Relaxed structures: YScInN3

In YScInN3, one N atom in 18 (next to 3 In and 3 Sc) was replaced by C, O or S. All runs used one cell of 36 atoms, in which the atoms and the lattice relaxed.

YScInN3 (P-3m1), relaxed in PBEsol (VASP):
{"group": "P-3m1", "cell": {"a": 3.322, "c": 15.904}, "sites": [["In", "2c", 0, 0, 0.2594], ["N", "1a", 0, 0, 0], ["N", "1b", 0, 0, 0.5], ["N", "2d", "1/3", "2/3", 0.3442], ["N", "2d", "1/3", "2/3", 0.8247], ["Sc", "2d", "1/3", "2/3", 0.5799], ["Y", "2d", "1/3", "2/3", 0.09]]}

C substituting for N (next to 3 In and 3 Sc) in YScInN3 (P-3m1), 1 in 18, relaxed in PBEsol (VASP):
{"group": "P31m", "cell": {"a": 5.773, "c": 15.888}, "sites": [["C", "1a", 0, 0, 0.9281], ["In", "3c", 0, 0.6669, 0.3266], ["In", "3c", 0, 0.6688, 0.8461], ["N", "1a", 0, 0, 0.4097], ["N", "2b", "1/3", "2/3", 0.4097], ["N", "2b", "1/3", "2/3", 0.9316], ["N", "3c", 0, 0.3332, 0.2411], ["N", "3c", 0, 0.3364, 0.7591], ["N", "3c", 0, 0.6659, 0.087], ["N", "3c", 0, 0.6674, 0.5845], ["Sc", "1a", 0, 0, 0.1645], ["Sc", "2b", "1/3", "2/3", 0.1657], ["Sc", "3c", 0, 0.3366, 0.0052], ["Y", "1a", 0, 0, 0.6759], ["Y", "2b", "1/3", "2/3", 0.6761], ["Y", "3c", 0, 0.3334, 0.496]]}

O substituting for N (next to 3 In and 3 Sc) in YScInN3 (P-3m1), 1 in 18, spin-polarized, relaxed in PBEsol (VASP):
{"group": "P31m", "cell": {"a": 5.738, "c": 15.972}, "sites": [["In", "3c", 0, 0.6583, 0.8423], ["In", "3c", 0, 0.6669, 0.3268], ["N", "1a", 0, 0, 0.4091], ["N", "2b", "1/3", "2/3", 0.4093], ["N", "2b", "1/3", "2/3", 0.9289], ["N", "3c", 0, 0.3296, 0.7637], ["N", "3c", 0, 0.3335, 0.2407], ["N", "3c", 0, 0.6658, 0.5862], ["N", "3c", 0, 0.6668, 0.084], ["O", "1a", 0, 0, 0.9321], ["Sc", "1a", 0, 0, 0.1654], ["Sc", "2b", "1/3", "2/3", 0.167], ["Sc", "3c", 0, 0.3408, 0.0086], ["Y", "1a", 0, 0, 0.6737], ["Y", "2b", "1/3", "2/3", 0.6731], ["Y", "3c", 0, 0.3331, 0.4959]]}

S substituting for N (next to 3 In and 3 Sc) in YScInN3 (P-3m1), 1 in 18, relaxed in PBEsol (VASP):
{"group": "P31m", "cell": {"a": 5.794, "c": 16.109}, "sites": [["In", "3c", 0, 0.6394, 0.8376], ["In", "3c", 0, 0.668, 0.328], ["N", "1a", 0, 0, 0.4099], ["N", "2b", "1/3", "2/3", 0.4096], ["N", "2b", "1/3", "2/3", 0.9306], ["N", "3c", 0, 0.3304, 0.7579], ["N", "3c", 0, 0.3335, 0.2435], ["N", "3c", 0, 0.6669, 0.5837], ["N", "3c", 0, 0.669, 0.0889], ["S", "1a", 0, 0, 0.9266], ["Sc", "1a", 0, 0, 0.1651], ["Sc", "2b", "1/3", "2/3", 0.1722], ["Sc", "3c", 0, 0.3667, 0.014], ["Y", "1a", 0, 0, 0.6721], ["Y", "2b", "1/3", "2/3", 0.6691], ["Y", "3c", 0, 0.3334, 0.4946]]}
